Relaxed structures: Au5Al3

In Au5Al3, every Al atom was replaced by Si, Zn or Ga. Each began in the structure of Au5Al3, and the atoms and the lattice relaxed within its symmetry.

Au5Al3 (P4/mmm), unstable to distortion according to a learned potential, relaxed in PBEsol (VASP):
{"group": "P4/mmm", "cell": {"a": 3.384, "c": 11.303}, "sites": [["Al", "1b", 0, 0, 0.5], ["Al", "2h", 0.5, 0.5, 0.1326], ["Au", "1a", 0, 0, 0], ["Au", "2g", 0, 0, 0.2422], ["Au", "2h", 0.5, 0.5, 0.3802]]}

Au5Al3 (P4/mmm), unstable to distortion according to a learned potential, relaxed in HSE06 (our DFT code):
{"group": "P4/mmm", "cell": {"a": 3.401, "c": 11.383}, "sites": [["Al", "1b", 0, 0, 0.5], ["Al", "2h", 0.5, 0.5, 0.1323], ["Au", "1a", 0, 0, 0], ["Au", "2g", 0, 0, 0.241], ["Au", "2h", 0.5, 0.5, 0.3802]]}

Au5Si3 (P4/mmm), unstable to distortion according to a learned potential, relaxed in PBEsol (VASP):
{"group": "P4/mmm", "cell": {"a": 3.516, "c": 10.67}, "sites": [["Au", "1a", 0, 0, 0], ["Au", "2g", 0, 0, 0.2504], ["Au", "2h", 0.5, 0.5, 0.3744], ["Si", "1b", 0, 0, 0.5], ["Si", "2h", 0.5, 0.5, 0.1291]]}

Au5Si3 (P4/mmm), unstable to distortion according to a learned potential, relaxed in HSE06 (our DFT code):
{"group": "P4/mmm", "cell": {"a": 3.567, "c": 10.626}, "sites": [["Au", "1a", 0, 0, 0], ["Au", "2g", 0, 0, 0.2522], ["Au", "2h", 0.5, 0.5, 0.3732], ["Si", "1b", 0, 0, 0.5], ["Si", "2h", 0.5, 0.5, 0.1259]]}

Au5Zn3 (P4/mmm), relaxed in PBEsol (VASP):
{"group": "P4/mmm", "cell": {"a": 3.215, "c": 12.188}, "sites": [["Au", "1a", 0, 0, 0], ["Au", "2g", 0, 0, 0.2376], ["Au", "2h", 0.5, 0.5, 0.3826], ["Zn", "1b", 0, 0, 0.5], ["Zn", "2h", 0.5, 0.5, 0.1239]]}

Au5Zn3 (P4/mmm), relaxed in HSE06 (our DFT code):
{"group": "P4/mmm", "cell": {"a": 3.253, "c": 12.327}, "sites": [["Au", "1a", 0, 0, 0], ["Au", "2g", 0, 0, 0.2377], ["Au", "2h", 0.5, 0.5, 0.3825], ["Zn", "1b", 0, 0, 0.5], ["Zn", "2h", 0.5, 0.5, 0.125]]}

Au5Ga3 (P4/mmm), unstable to distortion according to a learned potential, relaxed in PBEsol (VASP):
{"group": "P4/mmm", "cell": {"a": 3.456, "c": 11.274}, "sites": [["Au", "1a", 0, 0, 0], ["Au", "2g", 0, 0, 0.2454], ["Au", "2h", 0.5, 0.5, 0.3778], ["Ga", "1b", 0, 0, 0.5], ["Ga", "2h", 0.5, 0.5, 0.1322]]}

Au5Ga3 (P4/mmm), unstable to distortion according to a learned potential, relaxed in HSE06 (our DFT code):
{"group": "P4/mmm", "cell": {"a": 3.5, "c": 11.328}, "sites": [["Au", "1a", 0, 0, 0], ["Au", "2g", 0, 0, 0.2451], ["Au", "2h", 0.5, 0.5, 0.3772], ["Ga", "1b", 0, 0, 0.5], ["Ga", "2h", 0.5, 0.5, 0.1311]]}

Au5Ga3 (P4/mmm), held on the lattice of Au5Al3, relaxed in r2SCAN (our DFT code):
{"group": "P4/mmm", "cell": {"a": 3.4, "c": 11.364}, "sites": [["Au", "1a", 0, 0, 0], ["Au", "2g", 0, 0, 0.2431], ["Au", "2h", 0.5, 0.5, 0.3789], ["Ga", "1b", 0, 0, 0.5], ["Ga", "2h", 0.5, 0.5, 0.1312]]}

Au5Ga3 (P4/mmm), held on the lattice of Au5Al3, relaxed in PBEsol (VASP):
{"group": "P4/mmm", "cell": {"a": 3.384, "c": 11.303}, "sites": [["Au", "1a", 0, 0, 0], ["Au", "2g", 0, 0, 0.244], ["Au", "2h", 0.5, 0.5, 0.3785], ["Ga", "1b", 0, 0, 0.5], ["Ga", "2h", 0.5, 0.5, 0.131]]}

Au5Ga3 (P4/mmm), held on the lattice of Au5Al3, relaxed in HSE06 (our DFT code):
{"group": "P4/mmm", "cell": {"a": 3.402, "c": 11.382}, "sites": [["Au", "1a", 0, 0, 0], ["Au", "2g", 0, 0, 0.2436], ["Au", "2h", 0.5, 0.5, 0.3786], ["Ga", "1b", 0, 0, 0.5], ["Ga", "2h", 0.5, 0.5, 0.1305]]}
